Relaxed structures: In15NiSe16

A second Ni atom was put on In sites at different distances from the first, in Ni-doped InSe. All runs used one cell of 32 atoms, in which the atoms and the lattice relaxed.

In15NiSe16 (P3m1), spin-polarized, relaxed in r2SCAN+rVV10:
{"group": "P3m1", "cell": {"a": 8.041, "c": 16.467}, "sites": [["In", "1a", 0, 0, 0.5568], ["In", "1b", "1/3", "2/3", 0.0862], ["In", "1b", "1/3", "2/3", 0.9173], ["In", "3d", 0.0062, 0.5031, 0.5845], ["In", "3d", 0.0069, 0.5035, 0.417], ["In", "3d", 0.3353, 0.1676, 0.9171], ["In", "3d", 0.3356, 0.1678, 0.0864], ["Ni", "1a", 0, 0, 0.3994], ["Se", "1b", "1/3", "2/3", 0.3363], ["Se", "1b", "1/3", "2/3", 0.6657], ["Se", "1c", "2/3", "1/3", 0.1655], ["Se", "1c", "2/3", "1/3", 0.838], ["Se", "3d", 0.1663, 0.3325, 0.1623], ["Se", "3d", 0.1663, 0.3327, 0.841], ["Se", "3d", 0.3133, 0.1566, 0.3532], ["Se", "3d", 0.3169, 0.1585, 0.6501]]}

In15NiSe16 (P3m1), spin-polarized, relaxed in rVV10:
{"group": "P3m1", "cell": {"a": 8.221, "c": 16.409}, "sites": [["In", "1a", 0, 0, 0.5576], ["In", "1b", "1/3", "2/3", 0.0876], ["In", "1b", "1/3", "2/3", 0.9153], ["In", "3d", 0.0034, 0.5017, 0.5866], ["In", "3d", 0.0038, 0.5019, 0.4152], ["In", "3d", 0.3355, 0.1677, 0.9152], ["In", "3d", 0.3358, 0.1679, 0.0882], ["Ni", "1a", 0, 0, 0.3978], ["Se", "1b", "1/3", "2/3", 0.335], ["Se", "1b", "1/3", "2/3", 0.6674], ["Se", "1c", "2/3", "1/3", 0.1693], ["Se", "1c", "2/3", "1/3", 0.8342], ["Se", "3d", 0.1663, 0.3326, 0.8376], ["Se", "3d", 0.1664, 0.3327, 0.1654], ["Se", "3d", 0.3102, 0.1551, 0.3495], ["Se", "3d", 0.3169, 0.1585, 0.6543]]}

In7NiSe8 (P3m1), close pair, spin-polarized, relaxed in r2SCAN+rVV10:
{"group": "P3m1", "cell": {"a": 7.977, "c": 16.724}, "sites": [["In", "1b", "1/3", "2/3", 0.083], ["In", "1b", "1/3", "2/3", 0.9169], ["In", "3d", 0.0061, 0.503, 0.4172], ["In", "3d", 0.0062, 0.5031, 0.5827], ["In", "3d", 0.3349, 0.1675, 0.0832], ["In", "3d", 0.3351, 0.1675, 0.9167], ["Ni", "1a", 0, 0, 0.3981], ["Ni", "1a", 0, 0, 0.6023], ["Se", "1b", "1/3", "2/3", 0.337], ["Se", "1b", "1/3", "2/3", 0.663], ["Se", "1c", "2/3", "1/3", 0.1615], ["Se", "1c", "2/3", "1/3", 0.8383], ["Se", "3d", 0.1664, 0.3328, 0.8406], ["Se", "3d", 0.1664, 0.3329, 0.1594], ["Se", "3d", 0.317, 0.1585, 0.3471], ["Se", "3d", 0.3172, 0.1586, 0.6531]]}

In7NiSe8 (P3m1), close pair, spin-polarized, relaxed in rVV10:
{"group": "P3m1", "cell": {"a": 8.176, "c": 16.338}, "sites": [["In", "1b", "1/3", "2/3", 0.0866], ["In", "1b", "1/3", "2/3", 0.9134], ["In", "3d", 0.0042, 0.5021, 0.586], ["In", "3d", 0.0042, 0.5021, 0.414], ["In", "3d", 0.3365, 0.1682, 0.9131], ["In", "3d", 0.3365, 0.1683, 0.0869], ["Ni", "1a", 0, 0, 0.4168], ["Ni", "1a", 0, 0, 0.5832], ["Se", "1b", "1/3", "2/3", 0.3323], ["Se", "1b", "1/3", "2/3", 0.6677], ["Se", "1c", "2/3", "1/3", 0.1695], ["Se", "1c", "2/3", "1/3", 0.8305], ["Se", "3d", 0.1662, 0.3325, 0.1649], ["Se", "3d", 0.1662, 0.3325, 0.8351], ["Se", "3d", 0.3039, 0.152, 0.3508], ["Se", "3d", 0.3039, 0.152, 0.6492]]}

In7NiSe8 (Cm), middle pair, relaxed in r2SCAN+rVV10:
{"group": "Cm", "cell": {"a": 13.773, "b": 8.024, "c": 16.332, "beta": 91.09}, "sites": [["In", "2a", 0.0016, 0.5, 0.083], ["In", "2a", 0.0016, 0, 0.083], ["In", "2a", 0.1811, 0, 0.4411], ["In", "2a", 0.1811, 0.5, 0.4411], ["In", "2a", 0.4975, 0, 0.9127], ["In", "2a", 0.4975, 0.5, 0.9127], ["In", "4b", 0.2495, 0.25, 0.9144], ["In", "4b", 0.2537, 0.25, 0.0851], ["In", "4b", 0.4164, 0.25, 0.5853], ["In", "4b", 0.4301, 0.25, 0.418], ["Ni", "2a", 0.1466, 0.5, 0.5928], ["Ni", "2a", 0.1466, 0, 0.5928], ["Se", "2a", 0.0187, 0, 0.3484], ["Se", "2a", 0.0187, 0.5, 0.3484], ["Se", "2a", 0.3283, 0, 0.8338], ["Se", "2a", 0.3283, 0.5, 0.8339], ["Se", "2a", 0.3376, 0, 0.1641], ["Se", "2a", 0.3376, 0.5, 0.1641], ["Se", "2a", 0.4993, 0, 0.6618], ["Se", "2a", 0.4993, 0.5, 0.6618], ["Se", "4b", 0.0807, 0.25, 0.8365], ["Se", "4b", 0.0867, 0.25, 0.1609], ["Se", "4b", 0.218, 0.25, 0.608], ["Se", "4b", 0.2541, 0.25, 0.3542]]}

In7NiSe8 (Cm), middle pair, relaxed in rVV10:
{"group": "Cm", "cell": {"a": 14.097, "b": 8.202, "c": 16.261, "beta": 90.92}, "sites": [["In", "2a", 0.0022, 0.5, 0.0891], ["In", "2a", 0.0023, 0, 0.0892], ["In", "2a", 0.3197, 0.5, 0.5609], ["In", "2a", 0.3197, 0, 0.5609], ["In", "2a", 0.4986, 0, 0.9151], ["In", "2a", 0.4987, 0.5, 0.9151], ["In", "4b", 0.0711, 0.25, 0.5841], ["In", "4b", 0.0855, 0.25, 0.4128], ["In", "4b", 0.2464, 0.25, 0.9135], ["In", "4b", 0.25, 0.2498, 0.0881], ["Ni", "2a", 0.3512, 0.5, 0.4047], ["Ni", "2a", 0.3512, 0, 0.4047], ["Se", "2a", 0.1629, 0.5, 0.8325], ["Se", "2a", 0.1629, 0, 0.8324], ["Se", "2a", 0.1707, 0, 0.1705], ["Se", "2a", 0.1707, 0.5, 0.1701], ["Se", "2a", 0.482, 0.5, 0.6553], ["Se", "2a", 0.482, 0, 0.6552], ["Se", "2a", 0.499, 0.5, 0.3368], ["Se", "2a", 0.499, 0, 0.3368], ["Se", "4b", 0.2464, 0.25, 0.6498], ["Se", "4b", 0.282, 0.25, 0.3843], ["Se", "4b", 0.4135, 0.25, 0.836], ["Se", "4b", 0.4187, 0.25, 0.1668]]}

In7NiSe8 (Cm), far pair, spin-polarized, relaxed in r2SCAN+rVV10:
{"group": "Cm", "cell": {"a": 13.772, "b": 8.138, "c": 16.131, "beta": 90.0}, "sites": [["In", "2a", 0.0015, 0.5, 0.9138], ["In", "2a", 0.0015, 0, 0.9139], ["In", "2a", 0.0016, 0.5, 0.086], ["In", "2a", 0.0016, 0, 0.0862], ["In", "2a", 0.3377, 0, 0.5499], ["In", "2a", 0.3383, 0.5, 0.4504], ["In", "4b", 0.0808, 0.2481, 0.5846], ["In", "4b", 0.0811, 0.2522, 0.4153], ["In", "4b", 0.2493, 0.2496, 0.9134], ["In", "4b", 0.2494, 0.2503, 0.0866], ["Ni", "2a", 0.323, 0, 0.3911], ["Ni", "2a", 0.323, 0.5, 0.609], ["Se", "2a", 0.1685, 0, 0.8335], ["Se", "2a", 0.1685, 0.5, 0.1664], ["Se", "2a", 0.1689, 0.5, 0.8335], ["Se", "2a", 0.169, 0, 0.1666], ["Se", "2a", 0.4861, 0, 0.3483], ["Se", "2a", 0.4862, 0.5, 0.6516], ["Se", "2a", 0.4913, 0, 0.6513], ["Se", "2a", 0.4917, 0.5, 0.3487], ["Se", "4b", 0.2614, 0.2423, 0.6383], ["Se", "4b", 0.2618, 0.258, 0.3618], ["Se", "4b", 0.4184, 0.2501, 0.837], ["Se", "4b", 0.4185, 0.25, 0.163]]}

In7NiSe8 (Cm), far pair, spin-polarized, relaxed in rVV10:
{"group": "Cm", "cell": {"a": 14.219, "b": 8.219, "c": 16.162, "beta": 90.0}, "sites": [["In", "2a", 0.1663, 0.5, 0.5535], ["In", "2a", 0.1664, 0, 0.4465], ["In", "2a", 0.4988, 0.5, 0.9122], ["In", "2a", 0.4988, 0, 0.0878], ["In", "2a", 0.4991, 0, 0.9128], ["In", "2a", 0.4991, 0.5, 0.0872], ["In", "4b", 0.2511, 0.2496, 0.088], ["In", "4b", 0.2511, 0.2504, 0.912], ["In", "4b", 0.4172, 0.2491, 0.5866], ["In", "4b", 0.4173, 0.2509, 0.4134], ["Ni", "2a", 0.1664, 0, 0.6078], ["Ni", "2a", 0.1664, 0.5, 0.3922], ["Se", "2a", 0.01, 0.5, 0.654], ["Se", "2a", 0.0101, 0, 0.346], ["Se", "2a", 0.0112, 0, 0.6544], ["Se", "2a", 0.0113, 0.5, 0.3457], ["Se", "2a", 0.3331, 0.5, 0.8303], ["Se", "2a", 0.3331, 0, 0.1697], ["Se", "2a", 0.3332, 0, 0.8309], ["Se", "2a", 0.3333, 0.5, 0.169], ["Se", "4b", 0.0834, 0.2502, 0.8342], ["Se", "4b", 0.0834, 0.2498, 0.1658], ["Se", "4b", 0.239, 0.2439, 0.6416], ["Se", "4b", 0.2391, 0.2562, 0.3583]]}
